NbSn3S4Se4 (Pm)

This crystal was derived from NbW3S4Se4 (Pm; itself made from NbW3S8 by substitution) by replacing W by Sn.

We optimised the atoms and lattice with plane-wave PBE+D3(BJ) in GPAW, keeping the symmetry.

Computing times, on virtual CPUs of a shared server
Method | k-points | One run
PBE+D3(BJ) (GPAW) | 5×9×3 | 2.4 min on 8 CPUs
r2SCAN (VASP) | 5×9×3 | not given
One run is the wall time to compute the 12-atom cell from scratch, at fixed geometry with those k-points, plus any analysis of its bands, orbitals and charges, which differs between methods.

An atom moved by 0.8 Å as the cell relaxed, so its bonds may not be those that it was built with. The cell's proportions changed by 28% as it relaxed. A machine-learned potential finds that this structure, once disturbed, distorts and gains at least 50 meV per atom. The density of states is a broadened average over interpolated bands, and can be 20% or more from the value at the Fermi level itself. The formation energy's elemental references include the S8 molecule.

data_NbSn3S4Se4
_symmetry_space_group_name_H-M 'Pm'
_symmetry_Int_Tables_number 6
_cell_length_a 6.706
_cell_length_b 3.634
_cell_length_c 11.909
_cell_angle_alpha 90
_cell_angle_beta 97.89
_cell_angle_gamma 90
loop_
_atom_site_label
_atom_site_fract_x
_atom_site_fract_y
_atom_site_fract_z
S1 0.3742 0 0.6238
S2 0.3105 0 0.3628
S3 0.8996 0.5 0.382
S4 0.6171 0 0.1654
Se1 0.0706 0.5 0.8315
Se2 0.6771 0 0.8817
Se3 0.9548 0.5 0.6331
Se4 0.1462 0.5 0.1177
Nb1 0.2176 0.5 0.493
Sn1 0.6668 0 0.4876
Sn2 0.3021 0 0.9702
Sn3 0.7634 0.5 0.0511

Property | PBE+D3(BJ)
Formation energy (eV/atom) | −0.391
Volume per atom (Å³) | 23.96
Density of states within 0.4 eV of E_F (states/eV per atom) | 0.32

It has no band gap in PBE+D3(BJ).